Relaxed structures from a DFT study of Mo on Si's site in SiC (F-43m)

They can include metastable forms and reference structures, such as a clean host or a free molecule. Learned potentials proposed many of the starting structures, and made any amorphous part.

A periodic cell (C36MoSi35, charge +2), relaxed in r2SCAN:
72
Lattice="0 -4.3567 8.7134 8.7134 0 4.3567 -4.3567 8.7134 0" pbc="T T T"
C 1.131 1.129 1.127
C -1.089 3.271 1.09
Si 2.216 -0.027 2.213
Si -0.028 2.212 2.213
Si -2.178 4.356 2.191
Si 0.003 6.522 2.177
C 1.092 -1.089 3.273
C -1.095 1.092 3.271
C 3.273 1.093 3.274
C 1.093 3.27 3.273
C -1.087 5.444 3.269
C 3.267 5.438 3.265
C 1.086 7.622 3.267
Si 2.147 6.501 4.327
Si 0.004 0.009 4.359
Si 4.355 -0.001 4.361
Si 2.179 2.181 4.363
Si 6.499 2.214 4.387
Si -0.001 4.357 4.354
Si 4.352 4.355 4.362
Si -2.165 6.537 4.359
C 3.27 -1.088 5.446
C 1.089 1.091 5.443
C 5.439 1.091 5.448
C -1.087 3.261 5.438
C 3.267 3.27 5.445
C -3.268 5.446 5.441
C 5.447 5.44 5.449
C 1.09 5.446 5.45
C 3.237 7.588 5.482
Si 4.36 -2.172 6.529
Si 0.029 -2.14 6.499
Si 2.185 0.011 6.527
Si 0.006 2.179 6.533
Si 4.347 2.186 6.541
Si -2.148 4.383 6.502
Si 2.18 4.353 6.535
Si 6.502 0.029 6.566
Si 4.386 6.501 6.572
C 1.093 -1.083 7.62
C 5.438 -1.095 7.627
C -1.083 1.083 7.62
C 3.268 1.089 7.624
C -3.231 3.229 7.594
C 1.089 3.268 7.621
C 5.443 3.266 7.625
C -1.086 5.447 7.62
C 3.264 5.441 7.631
Mo 0.003 -4.352 8.714
Si 6.534 -2.178 8.713
Si 2.214 -2.143 8.682
Si 0.006 0.001 8.716
Si 4.35 0.002 8.71
Si -2.143 2.142 8.743
Si 2.172 2.173 8.703
Si 6.527 2.185 8.717
Si 0.003 4.353 8.706
Si 4.359 4.352 8.713
C 5.439 -3.264 9.798
C 3.276 -1.086 9.805
C 7.62 -1.081 9.796
C 1.091 1.085 9.801
C 5.448 1.087 9.802
C -1.083 3.265 9.803
C 3.264 3.264 9.798
Si 4.358 -2.178 10.894
Si 2.174 -0.005 10.886
Si 6.535 0.002 10.894
Si 4.326 2.144 10.859
Si 2.144 4.327 10.856
C 7.589 -3.23 11.944
C 5.441 -1.083 11.979

A periodic cell (C36MoSi35, atomic moments summing to 1.7 μB), relaxed in r2SCAN:
72
Lattice="0 -4.3567 8.7134 8.7134 0 4.3567 -4.3567 8.7134 0" pbc="T T T"
C -1.088 3.269 1.091
C 1.183 1.182 1.18
Si 2.208 0.004 2.206
Si 0.008 2.206 2.2
Si -2.176 4.357 2.182
Si 2.18 4.361 2.182
Si 0.001 6.532 2.179
C 1.094 -1.09 3.268
C -1.087 1.095 3.259
C 3.29 1.095 3.289
C 1.097 3.286 3.284
C -1.088 5.446 3.269
C 3.263 5.451 3.27
C 1.088 7.621 3.27
Si 0.003 0.01 4.345
Si 4.368 0.003 4.367
Si -2.175 2.178 4.352
Si 2.186 2.187 4.362
Si 6.512 2.207 4.355
Si 0.002 4.355 4.357
Si 4.349 4.371 4.36
Si -2.174 6.536 4.358
Si 2.15 6.511 4.363
C 3.271 -1.089 5.446
C 1.095 1.089 5.439
C -1.075 3.257 5.425
C -3.265 5.444 5.444
C 5.448 1.095 5.452
C 3.269 3.275 5.452
C 1.071 5.431 5.456
C 5.448 5.446 5.451
C 3.181 7.538 5.536
Si -0.001 -2.153 6.507
Si 4.351 -2.18 6.537
Si 2.182 0.003 6.531
Si 0.005 2.172 6.529
Si 4.355 2.184 6.538
Si -2.156 4.351 6.507
Si 2.174 4.354 6.542
Si 6.513 0.002 6.557
Si 4.356 6.509 6.566
C -3.178 3.175 7.536
C 1.097 -1.093 7.618
C 5.424 -1.095 7.632
C -1.067 1.065 7.618
C 3.265 1.092 7.622
C 1.083 3.262 7.624
C 5.447 3.268 7.627
C -1.099 5.443 7.619
C 3.263 5.425 7.648
Si 2.203 -2.153 8.715
Si 6.526 -2.179 8.712
Si 0.01 -0.012 8.712
Si 4.354 0.001 8.71
Si -2.15 2.147 8.711
Si 2.174 2.176 8.712
Si 4.356 4.347 8.725
Mo -4.35 4.353 8.715
Si -0.012 4.354 8.705
C 5.42 -3.265 9.787
C 3.28 -1.067 9.806
C 7.621 -1.072 9.776
C 1.089 1.086 9.802
C 5.45 1.078 9.78
C -1.091 3.262 9.803
C 3.263 3.259 9.806
Si 4.355 -2.168 10.893
Si 6.536 0.003 10.883
Si 4.357 2.15 10.866
Si 2.15 4.358 10.868
C 7.535 -3.178 11.892
C 5.43 -1.063 11.979

A periodic cell (C36MoSi35, charge -2, atomic moments summing to 1.8 μB), relaxed in r2SCAN:
72
Lattice="0 -4.3567 8.7134 8.7134 0 4.3567 -4.3567 8.7134 0" pbc="T T T"
C -1.09 3.266 1.091
C 1.213 1.181 1.179
Si 2.213 0.004 2.197
Si 0.014 2.196 2.189
Si -2.179 4.356 2.184
Si 0 6.532 2.181
C 1.096 -1.091 3.265
C -1.084 1.094 3.257
C 3.289 1.096 3.293
C 1.098 3.285 3.278
C -1.089 5.443 3.268
C 3.259 5.454 3.272
C 1.074 7.62 3.27
Si 0.003 0.009 4.344
Si 4.363 0.004 4.371
Si -2.172 2.176 4.352
Si 2.186 2.186 4.359
Si 6.507 2.2 4.356
Si 0.001 4.354 4.353
Si 4.35 4.378 4.359
Si -2.177 6.532 4.357
Si 2.147 6.523 4.363
C 3.268 -1.093 5.448
C 1.096 1.089 5.437
C -1.074 3.258 5.423
C -3.268 5.441 5.447
C 5.439 1.097 5.455
C 3.267 3.278 5.451
C 1.071 5.427 5.45
C 5.449 5.448 5.454
C 3.153 7.541 5.53
Si -0.006 -2.167 6.521
Si 2.178 0.001 6.532
Si 6.513 0.005 6.547
Si 0.004 2.169 6.53
Si 4.351 2.183 6.539
Si -2.154 4.353 6.52
Si 2.172 4.357 6.541
Si 0.001 6.531 6.538
Si 4.35 6.521 6.554
C -3.148 3.169 7.537
C 1.098 -1.099 7.619
C 5.426 -1.089 7.635
C -1.063 1.063 7.62
C 3.262 1.09 7.622
C 1.085 3.259 7.622
C 5.444 3.266 7.63
C -1.085 5.443 7.616
C 3.263 5.429 7.644
Si 2.207 -2.167 8.712
Si 6.525 -2.178 8.711
Si 0.011 -0.012 8.71
Si 4.355 0.008 8.711
Si -2.147 2.153 8.709
Si 2.172 2.172 8.713
Mo -4.342 4.359 8.71
Si -0.009 4.357 8.699
Si 4.353 4.351 8.725
C 5.422 -3.264 9.781
C 3.28 -1.063 9.804
C 7.621 -1.075 9.781
C 1.088 1.082 9.804
C 5.451 1.083 9.782
C -1.079 3.259 9.802
C 3.26 3.259 9.811
Si 4.356 -2.169 10.893
Si 2.184 0.008 10.894
Si 6.537 0.008 10.887
Si 4.362 2.157 10.88
Si 2.144 4.359 10.88
C 7.503 -3.182 11.897
C 5.432 -1.056 11.979

A periodic cell (C36MoSi35, charge -2, atomic moments summing to 2.4 μB), relaxed in r2SCAN:
72
Lattice="0 -4.3567 8.7134 8.7134 0 4.3567 -4.3567 8.7134 0" pbc="T T T"
C -1.088 3.275 1.091
C 1.209 1.201 1.183
Si 2.204 0.003 2.19
Si 0.012 2.204 2.187
Si -2.177 4.355 2.181
Si 2.184 4.358 2.183
Si -0.001 6.534 2.181
C 1.096 -1.093 3.265
C -1.084 1.096 3.254
C 3.288 1.093 3.29
C 1.097 3.287 3.284
C -1.09 5.443 3.271
C 3.259 5.447 3.272
C 1.08 7.62 3.272
Si 0.002 0.008 4.339
Si 4.365 0.001 4.368
Si -2.174 2.174 4.351
Si 2.186 2.188 4.36
Si 6.516 2.209 4.356
Si -0.002 4.352 4.358
Si 4.346 4.372 4.361
Si -2.177 6.535 4.36
Si 2.16 6.52 4.364
C 3.27 -1.091 5.448
C 1.094 1.088 5.435
C -1.078 3.254 5.425
C -3.266 5.443 5.449
C 1.068 5.428 5.449
C 5.444 1.097 5.451
C 3.267 3.275 5.454
C 5.45 5.439 5.452
C 3.166 7.518 5.535
Si -0.006 -2.153 6.516
Si 2.181 0.002 6.531
Si 6.521 -0.003 6.542
Si 0.002 2.171 6.529
Si 4.354 2.185 6.539
Si -2.162 4.343 6.525
Si 2.174 4.358 6.541
Si -0.001 6.531 6.535
Si 4.352 6.517 6.549
C -3.163 3.154 7.539
C 1.102 -1.091 7.617
C 5.425 -1.093 7.631
C -1.065 1.062 7.62
C 3.264 1.091 7.623
C 1.084 3.259 7.623
C 5.446 3.267 7.63
C -1.092 5.443 7.619
C 3.267 5.427 7.65
Mo 0 -4.342 8.714
Si 2.204 -2.158 8.715
Si 6.527 -2.179 8.71
Si 0.012 -0.011 8.711
Si 4.358 0.005 8.709
Si -2.157 2.153 8.711
Si 2.175 2.175 8.714
Si 4.355 4.347 8.729
Si -0.011 4.353 8.703
C 5.423 -3.268 9.785
C 3.286 -1.064 9.804
C 7.62 -1.072 9.773
C 1.091 1.083 9.806
C 5.448 1.081 9.779
C -1.081 3.257 9.801
C 3.261 3.256 9.809
Si 4.355 -2.166 10.893
Si 6.535 0.004 10.886
Si 4.359 2.158 10.885
Si 2.156 4.359 10.883
C 7.511 -3.154 11.887
C 5.425 -1.059 11.98

A periodic cell (C36MoSi35, charge -1, atomic moments summing to 2 μB), relaxed in r2SCAN:
72
Lattice="0 -4.3567 8.7134 8.7134 0 4.3567 -4.3567 8.7134 0" pbc="T T T"
C -1.089 3.268 1.091
C 1.199 1.179 1.179
Si 2.212 0.004 2.199
Si 0.011 2.199 2.193
Si -2.178 4.357 2.182
Si 0.001 6.531 2.178
C 1.096 -1.09 3.266
C -1.086 1.095 3.258
C 3.289 1.095 3.293
C 1.097 3.285 3.281
C -1.088 5.444 3.267
C 3.26 5.451 3.271
C 1.08 7.621 3.27
Si 0.001 0.009 4.344
Si 4.366 0.004 4.371
Si -2.173 2.177 4.353
Si 2.186 2.186 4.362
Si 6.51 2.203 4.356
Si 0.002 4.355 4.355
Si 4.351 4.375 4.359
Si -2.174 6.534 4.357
Si 2.149 6.517 4.362
C 3.27 -1.092 5.449
C 1.093 1.088 5.437
C -1.074 3.258 5.424
C -3.265 5.443 5.445
C 5.443 1.097 5.455
C 3.268 3.279 5.451
C 1.071 5.429 5.452
C 5.449 5.447 5.452
C 3.165 7.536 5.535
Si -0.004 -2.162 6.513
Si 2.18 0.004 6.531
Si 0.003 2.17 6.53
Si 4.353 2.185 6.539
Si -2.155 4.352 6.516
Si 2.173 4.357 6.541
Si 0 6.531 6.538
Si 6.514 0.003 6.552
Si 4.354 6.515 6.559
C -3.162 3.173 7.538
C 1.099 -1.098 7.616
C 5.425 -1.09 7.635
C -1.064 1.063 7.62
C 3.264 1.092 7.622
C 1.084 3.262 7.623
C 5.446 3.268 7.629
C -1.09 5.444 7.617
C 3.264 5.428 7.646
Mo 0.004 -4.356 8.713
Si 2.205 -2.163 8.715
Si 6.525 -2.179 8.71
Si 0.013 -0.014 8.711
Si 4.354 0.007 8.712
Si -2.148 2.151 8.709
Si 2.173 2.174 8.713
Si -0.01 4.357 8.703
Si 4.355 4.35 8.726
C 5.421 -3.264 9.784
C 3.28 -1.064 9.805
C 7.621 -1.074 9.779
C 1.088 1.083 9.802
C 5.451 1.08 9.782
C -1.083 3.26 9.801
C 3.262 3.259 9.808
Si 4.353 -2.17 10.893
Si 2.181 0.006 10.893
Si 6.536 0.006 10.886
Si 4.36 2.154 10.875
Si 2.146 4.358 10.873
C 7.516 -3.178 11.892
C 5.43 -1.061 11.978

A periodic cell (C36MoSi35, charge +1, atomic moments summing to 0.9 μB), relaxed in r2SCAN:
72
Lattice="0 -4.3567 8.7134 8.7134 0 4.3567 -4.3567 8.7134 0" pbc="T T T"
Mo -4.354 8.712 0.001
C -1.087 3.267 1.088
C 1.161 1.139 1.169
Si 2.221 -0.015 2.216
Si -0.008 2.209 2.207
Si -2.178 4.356 2.184
Si 2.177 4.357 2.179
Si 0.002 6.526 2.178
C 1.095 -1.091 3.271
C -1.09 1.097 3.269
C 3.287 1.092 3.285
C 1.098 3.277 3.28
C -1.089 5.444 3.266
C 3.267 5.447 3.271
C 1.088 7.619 3.268
Si 2.154 6.512 4.349
Si 0.004 0.008 4.353
Si 4.364 0 4.367
Si -2.179 2.184 4.356
Si 2.185 2.18 4.364
Si 6.512 2.205 4.368
Si 0.003 4.358 4.352
Si 4.352 4.359 4.361
Si -2.17 6.536 4.357
C 3.271 -1.09 5.446
C 1.093 1.088 5.442
C -1.075 3.262 5.428
C 3.268 3.273 5.449
C -3.266 5.447 5.44
C 5.445 5.446 5.447
C 5.446 1.095 5.451
C 1.085 5.443 5.454
C 3.203 7.581 5.528
Si 4.357 -2.172 6.535
Si 0.012 -2.147 6.503
Si 2.183 0.004 6.53
Si 0.006 2.176 6.529
Si 4.351 2.185 6.539
Si -2.145 4.372 6.496
Si 2.178 4.354 6.54
Si 6.5 0.02 6.573
Si 4.37 6.506 6.57
C -3.201 3.219 7.547
C 1.092 -1.092 7.621
C 5.428 -1.092 7.636
C -1.08 1.08 7.619
C 3.265 1.089 7.622
C 1.085 3.265 7.621
C 5.445 3.268 7.625
C -1.092 5.447 7.618
C 3.263 5.435 7.639
Si 2.203 -2.153 8.702
Si 6.529 -2.177 8.713
Si 0.006 -0.003 8.713
Si 4.348 0.001 8.712
Si -2.152 2.151 8.724
Si 2.173 2.173 8.706
Si -0.006 4.354 8.702
Si 4.356 4.35 8.718
C 5.425 -3.266 9.786
C 3.273 -1.08 9.809
C 7.62 -1.077 9.787
C 1.089 1.085 9.802
C 5.447 1.085 9.793
C -1.086 3.261 9.801
C 3.261 3.259 9.8
Si 4.357 -2.177 10.893
Si 6.535 0.003 10.888
Si 4.341 2.149 10.863
Si 2.139 4.34 10.854
C 7.557 -3.22 11.9
C 5.439 -1.078 11.977

A periodic cell (C72MoSi71, charge +2), relaxed in r2SCAN:
144
Lattice="-8.7134 -6.535 6.535 -8.7134 -6.535 -6.535 8.7134 -6.535 6.535" pbc="T T T"
Si -6.496 -6.563 -4.318
C -7.623 -7.625 -3.263
C -5.44 -5.442 -3.261
Si -10.891 -8.714 -2.172
Si -6.53 -8.72 -2.169
Si -4.351 -6.54 -2.171
C -11.981 -9.802 -1.09
C -7.624 -9.804 -1.089
C -3.273 -9.796 -1.093
C -9.802 -7.625 -1.09
C -5.447 -7.623 -1.089
C -3.267 -5.446 -1.088
Si -10.891 -10.893 -0.001
Si -6.537 -10.893 0
Si -2.217 -10.854 0.028
Si -8.714 -8.716 -0.001
Si -4.364 -8.707 0.005
Si 0 -8.704 0
Si -6.538 -6.535 0
Si -2.176 -6.535 0
Si -4.363 -4.364 -0.004
Si 0 -4.367 0
Si -2.216 -2.216 -0.028
Mo 0.001 0.001 0
C -11.983 -11.981 1.089
C -7.623 -11.982 1.087
C -3.273 -11.979 1.09
C 1.129 -11.943 1.127
C -9.804 -9.804 1.087
C -5.447 -9.802 1.089
C -1.09 -9.799 1.09
C -7.626 -7.625 1.089
C -3.267 -7.624 1.088
C 1.088 -7.625 1.089
C -5.447 -5.447 1.089
C -1.088 -5.446 1.089
C -3.273 -3.274 1.092
C 1.09 -3.272 1.091
C -1.127 -1.126 1.126
Si -10.891 -13.071 2.177
Si -6.537 -13.069 2.176
Si -2.217 -13.043 2.215
Si -13.065 -10.892 2.178
Si -8.718 -10.9 2.169
Si -4.368 -10.885 2.185
Si -0.028 -10.854 2.217
Si -10.898 -8.721 2.168
Si -6.538 -8.714 2.171
Si -2.184 -8.704 2.185
Si 2.177 -8.707 2.179
Si -8.714 -6.535 2.168
Si -4.351 -6.531 2.171
Si 0 -6.536 2.181
Si -2.177 -4.364 2.179
Si 2.184 -4.367 2.186
Si 0.028 -2.217 2.218
C -11.981 -14.159 3.268
C -7.624 -14.158 3.266
C -3.273 -14.162 3.273
C -9.804 -11.982 3.266
C -5.447 -11.981 3.268
C -1.092 -11.98 3.271
C -11.982 -9.803 3.267
C -7.623 -9.809 3.261
C -3.269 -9.802 3.268
C 1.091 -9.797 3.274
C -9.805 -7.626 3.263
C -5.442 -7.627 3.261
C -1.09 -7.624 3.269
C 3.267 -7.624 3.267
C -3.267 -5.446 3.266
C 1.09 -5.447 3.269
C -1.092 -3.274 3.274
C 3.268 -3.268 3.268
Si -6.529 -15.238 4.348
Si -10.898 -10.902 4.349
Si -8.742 -8.751 4.318
Si -6.498 -6.508 4.319
Si -4.347 -4.35 4.349
Si -10.89 -15.242 4.356
Si -8.714 -13.07 4.354
Si -4.363 -13.066 4.362
Si -0.001 -13.069 4.366
Si -6.537 -10.898 4.355
Si -2.185 -10.884 4.366
Si 2.177 -10.891 4.364
Si -4.353 -8.713 4.357
Si -0.005 -8.705 4.366
Si 4.346 -8.72 4.35
Si -2.177 -6.535 4.358
Si 2.176 -6.536 4.358
Si 0.004 -4.366 4.365
Si 4.351 -4.357 4.357
C -7.623 -16.333 5.444
C -9.802 -14.16 5.446
C -5.447 -14.158 5.446
C -7.625 -11.981 5.445
C -3.267 -11.983 5.446
C 1.087 -11.981 5.445
C -9.804 -9.808 5.444
C -5.441 -9.81 5.442
C -1.091 -9.802 5.447
C 3.267 -9.803 5.446
C -7.586 -7.662 5.409
C -3.27 -7.625 5.446
C 1.091 -7.623 5.447
C 5.441 -7.626 5.444
C -5.442 -5.445 5.443
C -1.092 -5.448 5.447
C 3.269 -5.446 5.445
Si -6.497 -17.388 6.506
Si -4.351 -15.242 6.53
Si -6.538 -13.07 6.535
Si -2.176 -13.07 6.534
Si -4.351 -10.899 6.539
Si 0 -10.889 6.535
Si -2.178 -8.712 6.535
Si 2.176 -8.713 6.535
Si -4.347 -6.535 6.534
Si 0 -6.535 6.535
Si 4.346 -6.535 6.535
Si -6.497 -8.752 6.563
C -5.441 -16.331 7.627
C -3.267 -14.158 7.623
C -5.447 -11.982 7.623
C -1.089 -11.981 7.624
C -3.268 -9.803 7.624
C 1.089 -9.802 7.623
C -5.441 -7.626 7.625
C -1.092 -7.623 7.622
C 3.268 -7.624 7.624
Si -4.363 -13.075 8.707
Si -2.177 -10.891 8.707
Si 2.183 -10.885 8.704
Si -4.347 -8.72 8.72
Si 0.004 -8.704 8.704
Si 4.352 -8.713 8.712
C -3.273 -11.978 9.796
C 1.09 -11.98 9.798
C -1.092 -9.796 9.796
C 3.268 -9.802 9.801
Si -2.217 -13.098 10.854
Si 0.028 -10.852 10.853
C -1.128 -11.943 11.943

A periodic cell (C72MoSi71, atomic moments summing to 1.7 μB), relaxed in r2SCAN:
144
Lattice="-8.7134 -6.535 6.535 -8.7134 -6.535 -6.535 8.7134 -6.535 6.535" pbc="T T T"
Si -6.512 -6.531 -4.332
C -7.625 -7.624 -3.266
C -5.428 -5.441 -3.249
Si -10.893 -8.717 -2.172
Si -6.536 -8.714 -2.176
Si -8.714 -6.535 -2.178
Si -4.35 -6.534 -2.17
C -11.983 -9.804 -1.087
C -7.624 -9.805 -1.088
C -3.286 -9.783 -1.095
C -9.8 -7.626 -1.089
C -5.452 -7.619 -1.09
C -3.264 -5.446 -1.085
Si -10.894 -10.894 0.001
Si -6.534 -10.893 -0.001
Si -2.203 -10.866 -0.004
Si -8.714 -8.717 0
Si -4.365 -8.704 -0.003
Si -0.001 -8.712 -0.001
Si -6.541 -6.535 -0.001
Si -2.174 -6.535 -0.001
Si -4.365 -4.365 0
Si 0 -4.359 -0.001
Si -2.203 -2.204 0.002
Mo -0.001 -0.001 -0.001
C -11.984 -11.982 1.089
C -7.623 -11.986 1.083
C -3.268 -11.981 1.088
C -9.804 -9.806 1.088
C -5.444 -9.803 1.085
C -1.09 -9.799 1.089
C -7.627 -7.626 1.088
C -3.263 -7.623 1.082
C 1.086 -7.623 1.091
C -5.452 -5.451 1.088
C -1.088 -5.446 1.09
C -3.287 -3.287 1.094
C 1.088 -3.27 1.089
C 1.172 -11.896 1.172
C -1.175 -1.174 1.173
Si -10.893 -13.07 2.176
Si -6.533 -13.071 2.176
Si -2.204 -13.073 2.204
Si -13.066 -10.888 2.181
Si -8.713 -10.902 2.168
Si -4.357 -10.892 2.177
Si 0.002 -10.866 2.203
Si -10.892 -8.714 2.175
Si -6.534 -8.717 2.172
Si -2.179 -8.71 2.178
Si 2.179 -8.707 2.181
Si -8.714 -6.535 2.177
Si -4.35 -6.536 2.168
Si -0.001 -6.535 2.181
Si -2.181 -4.362 2.182
Si 2.177 -4.359 2.178
Si -0.004 -2.204 2.203
C -7.622 -9.823 3.247
C -5.428 -7.629 3.247
C -11.984 -14.157 3.265
C -7.624 -14.158 3.263
C -3.286 -14.165 3.287
C -9.803 -11.983 3.264
C -5.444 -11.984 3.266
C -1.09 -11.981 3.27
C -11.978 -9.801 3.269
C -3.265 -9.805 3.264
C 1.091 -9.782 3.286
C -9.803 -7.625 3.265
C -1.091 -7.622 3.27
C 3.268 -7.621 3.268
C -3.271 -5.448 3.268
C 1.089 -5.447 3.271
C -1.092 -3.287 3.287
C 3.263 -3.265 3.265
Si -8.711 -8.739 4.33
Si -6.511 -6.538 4.33
Si -10.893 -15.242 4.352
Si -6.536 -15.246 4.356
Si -8.713 -13.071 4.353
Si -4.365 -13.072 4.366
Si -10.891 -10.895 4.355
Si -6.534 -10.899 4.352
Si -2.179 -10.892 4.359
Si 2.179 -10.887 4.361
Si -4.353 -8.717 4.352
Si 0 -8.703 4.366
Si 4.356 -8.713 4.356
Si -2.182 -6.535 4.358
Si 2.179 -6.534 4.358
Si -4.357 -4.356 4.356
Si -0.002 -4.366 4.367
Si 4.351 -4.353 4.352
C -7.626 -16.335 5.444
C -9.801 -14.159 5.443
C -7.626 -11.982 5.444
C -3.263 -11.987 5.446
C 1.087 -11.979 5.445
C -9.803 -9.806 5.445
C -5.428 -9.823 5.441
C -1.091 -9.799 5.446
C 3.269 -9.8 5.448
C -7.541 -7.709 5.36
C -3.272 -7.625 5.445
C 5.445 -7.624 5.444
C -5.446 -5.446 5.445
C 3.27 -5.446 5.445
C -5.451 -14.159 5.451
C 1.09 -7.619 5.45
C -1.092 -5.451 5.451
Si -6.512 -17.4 6.537
Si -4.349 -15.24 6.536
Si -6.54 -13.071 6.535
Si -2.174 -13.071 6.535
Si -4.35 -10.902 6.533
Si -0.001 -10.889 6.533
Si -6.512 -8.739 6.531
Si -2.181 -8.712 6.533
Si 2.179 -8.711 6.535
Si -4.359 -6.535 6.535
Si -0.001 -6.535 6.535
Si 4.358 -6.535 6.534
C -5.428 -16.318 7.629
C -3.263 -14.154 7.623
C -5.452 -11.982 7.619
C -1.087 -11.979 7.623
C -3.271 -9.801 7.62
C 1.089 -9.8 7.621
C -5.447 -7.624 7.624
C -1.091 -7.62 7.618
C 3.27 -7.624 7.623
Si -4.365 -13.069 8.704
Si -2.181 -10.888 8.706
Si 2.177 -10.891 8.71
Si -4.358 -8.713 8.713
Si -0.001 -8.704 8.702
Si 4.351 -8.716 8.717
C -3.286 -11.976 9.782
C 1.088 -11.98 9.799
C -1.092 -9.783 9.781
C 3.263 -9.805 9.804
Si -2.203 -13.067 10.865
Si -0.004 -10.866 10.866
C -1.173 -11.897 11.896

A periodic cell (C72MoSi71, charge +1, atomic moments summing to 0.9 μB), relaxed in r2SCAN:
144
Lattice="-8.7134 -6.535 6.535 -8.7134 -6.535 -6.535 8.7134 -6.535 6.535" pbc="T T T"
C -9.872 -7.663 -5.373
Si -8.703 -8.74 -4.326
Si -6.495 -6.552 -4.316
C -9.806 -9.81 -3.256
C -7.621 -7.628 -3.259
C -5.427 -5.446 -3.248
Si -8.711 -10.897 -2.169
Si -10.893 -8.71 -2.17
Si -6.531 -8.721 -2.168
Si -8.713 -6.535 -2.17
Si -4.345 -6.539 -2.167
C -11.979 -9.802 -1.09
C -7.623 -9.805 -1.084
C -3.275 -9.797 -1.093
C -9.801 -7.623 -1.087
C -5.445 -7.624 -1.086
C -3.261 -5.446 -1.085
Si -10.892 -10.893 -0.001
Si -6.534 -10.893 0.003
Si -2.204 -10.867 0.012
Si -8.714 -8.715 0.001
Si -4.36 -8.71 0.004
Si 0.001 -8.709 0
Si -6.535 -6.536 0
Si -2.173 -6.535 -0.001
Si -4.361 -4.361 -0.004
Si 0.001 -4.362 0
Si -2.205 -2.203 -0.012
Mo 0.001 -0.002 0
C -11.98 -11.983 1.089
C -7.624 -11.983 1.088
C -3.273 -11.976 1.092
C -9.803 -9.806 1.087
C -5.446 -9.802 1.09
C -1.087 -9.803 1.089
C -7.625 -7.624 1.089
C -3.261 -7.624 1.085
C 1.086 -7.624 1.09
C -5.446 -5.445 1.086
C -1.087 -5.445 1.09
C -3.276 -3.273 1.093
C 1.088 -3.266 1.089
C 1.158 -11.943 1.162
Si -4.362 -15.244 2.181
Si -10.89 -13.071 2.177
Si -6.535 -13.069 2.178
Si -2.218 -13.052 2.22
Si -13.064 -10.896 2.179
Si -8.715 -10.899 2.171
Si -4.364 -10.885 2.185
Si -0.01 -10.865 2.207
Si -10.896 -8.721 2.169
Si -6.534 -8.711 2.172
Si -2.18 -8.707 2.182
Si 2.176 -8.71 2.178
Si -8.714 -6.536 2.171
Si -4.346 -6.531 2.167
Si 0 -6.534 2.181
Si -2.177 -4.36 2.179
Si 2.18 -4.362 2.184
C -5.427 -7.624 3.248
C -11.977 -14.161 3.269
C -7.624 -14.159 3.266
C -3.285 -14.159 3.287
C -9.801 -11.983 3.267
C -5.448 -11.98 3.27
C -1.09 -11.976 3.276
C -11.98 -9.805 3.268
C -7.62 -9.811 3.257
C -3.267 -9.801 3.268
C 1.092 -9.795 3.279
C -9.805 -7.629 3.26
C -1.089 -7.622 3.269
C 3.263 -7.625 3.266
C -3.265 -5.445 3.266
C 1.088 -5.446 3.27
C 3.268 -3.269 3.269
Si -8.724 -8.741 4.327
Si -6.495 -6.518 4.315
Si -10.889 -15.245 4.356
Si -6.532 -15.243 4.352
Si -8.712 -13.071 4.355
Si -4.367 -13.066 4.369
Si -10.893 -10.898 4.352
Si -6.536 -10.896 4.357
Si -2.182 -10.885 4.367
Si 2.18 -10.894 4.364
Si -4.351 -8.71 4.355
Si -0.003 -8.707 4.364
Si 4.349 -8.719 4.35
Si -2.178 -6.534 4.358
Si 2.177 -6.535 4.358
Si 4.351 -4.361 4.356
Si -4.349 -4.35 4.351
C -7.626 -16.339 5.446
C -9.799 -14.16 5.446
C -7.626 -11.981 5.446
C -3.268 -11.98 5.449
C 1.089 -11.981 5.447
C -9.801 -9.802 5.447
C -5.437 -9.809 5.442
C -1.09 -9.8 5.449
C 3.267 -9.802 5.445
C -7.554 -7.663 5.373
C -3.268 -7.623 5.447
C 1.089 -7.622 5.447
C 5.439 -7.628 5.443
C -5.44 -5.442 5.443
C -1.089 -5.447 5.448
C 3.268 -5.447 5.447
C -5.452 -14.16 5.45
Si -6.509 -17.402 6.523
Si -4.353 -15.245 6.531
Si -6.539 -13.07 6.536
Si -2.178 -13.07 6.536
Si -4.353 -10.896 6.54
Si 0 -10.89 6.535
Si -6.509 -8.739 6.547
Si -2.179 -8.712 6.537
Si 2.179 -8.711 6.533
Si -4.351 -6.535 6.535
Si 0 -6.535 6.535
Si 4.352 -6.535 6.535
C -5.438 -16.332 7.629
C -3.268 -14.16 7.622
C -5.452 -11.981 7.621
C -1.088 -11.981 7.623
C -3.267 -9.803 7.625
C 1.09 -9.8 7.62
C -5.439 -7.628 7.627
C -1.089 -7.623 7.622
C 3.268 -7.622 7.623
Si -4.367 -13.074 8.703
Si -2.18 -10.895 8.706
Si 2.182 -10.884 8.703
Si -4.349 -8.72 8.72
Si 0.003 -8.708 8.705
C -3.286 -11.981 9.784
C 1.091 -11.977 9.794
C -1.092 -9.796 9.791
C 3.267 -9.802 9.801
Si -2.218 -13.088 10.851
Si 0.01 -10.866 10.863
C -1.157 -11.944 11.909
